Relaxed structures: EuF2

In EuF2, one F atom in 16 was replaced by O or S. All runs used one cell of 24 atoms, in which the atoms and the lattice relaxed.

O substituting for F in EuF2 (Fm-3m), 1 in 16, spin-polarized, relaxed in PBEsol (VASP):
{"group": "F-43m", "cell": {"a": 11.446}, "sites": [["Eu", "16e", 0.1247, 0.1247, 0.1247], ["Eu", "16e", 0.131, 0.131, 0.631], ["F", "4a", 0, 0, 0], ["F", "4b", 0, 0, 0.5], ["F", "4c", 0.25, 0.25, 0.25], ["F", "24f", 0, 0, 0.2486], ["F", "24g", 0.0066, 0.25, 0.25], ["O", "4d", 0.25, 0.25, 0.75]]}

S substituting for F in EuF2 (Fm-3m), 1 in 16, spin-polarized, relaxed in PBEsol (VASP):
{"group": "F-43m", "cell": {"a": 11.664}, "sites": [["Eu", "16e", 0.1205, 0.1205, 0.6205], ["Eu", "16e", 0.1259, 0.1259, 0.1259], ["F", "4a", 0, 0, 0], ["F", "4b", 0, 0, 0.5], ["F", "4c", 0.25, 0.25, 0.25], ["F", "24f", 0, 0, 0.2522], ["F", "24g", 0.0149, 0.25, 0.25], ["S", "4d", 0.25, 0.25, 0.75]]}
